Relaxed structures: BaCaCr2O6

Biaxial strain was applied to BaCaCr2O6 in the (001) plane. Positive strain is tensile. The atoms and the rest of the lattice relaxed, so that the only stress is the imposed one.

BaCaCr2O6 (P4/mmm), -1% biaxial strain in the (001) plane, spin-polarized, not the ground state, relaxed in PBEsol (VASP):
{"group": "P4/mmm", "cell": {"a": 3.79, "c": 7.647}, "sites": [["Ba", "1c", 0.5, 0.5, 0], ["Ca", "1d", 0.5, 0.5, 0.5], ["Cr", "2g", 0, 0, 0.2574], ["O", "1a", 0, 0, 0], ["O", "1b", 0, 0, 0.5], ["O", "4i", 0, 0.5, 0.2636]]}

BaCaCr2O6 (P4/mmm), -2% biaxial strain in the (001) plane, spin-polarized, not the ground state, relaxed in PBEsol (VASP):
{"group": "P4/mmm", "cell": {"a": 3.752, "c": 7.745}, "sites": [["Ba", "1c", 0.5, 0.5, 0], ["Ca", "1d", 0.5, 0.5, 0.5], ["Cr", "2g", 0, 0, 0.2576], ["O", "1a", 0, 0, 0], ["O", "1b", 0, 0, 0.5], ["O", "4i", 0, 0.5, 0.2631]]}

BaCaCr2O6 (P4/mmm), -3% biaxial strain in the (001) plane, spin-polarized, not the ground state, relaxed in PBEsol (VASP):
{"group": "P4/mmm", "cell": {"a": 3.713, "c": 7.822}, "sites": [["Ba", "1c", 0.5, 0.5, 0], ["Ca", "1d", 0.5, 0.5, 0.5], ["Cr", "2g", 0, 0, 0.2578], ["O", "1a", 0, 0, 0], ["O", "1b", 0, 0, 0.5], ["O", "4i", 0, 0.5, 0.2628]]}

BaCaCr2O6 (P4/mmm), -3% biaxial strain in the (001) plane, other dimensions held, spin-polarized, not the ground state, relaxed in PBEsol (VASP):
{"group": "P4/mmm", "cell": {"a": 3.713, "c": 7.542}, "sites": [["Ba", "1c", 0.5, 0.5, 0], ["Ca", "1d", 0.5, 0.5, 0.5], ["Cr", "2g", 0, 0, 0.2576], ["O", "1a", 0, 0, 0], ["O", "1b", 0, 0, 0.5], ["O", "4i", 0, 0.5, 0.2633]]}
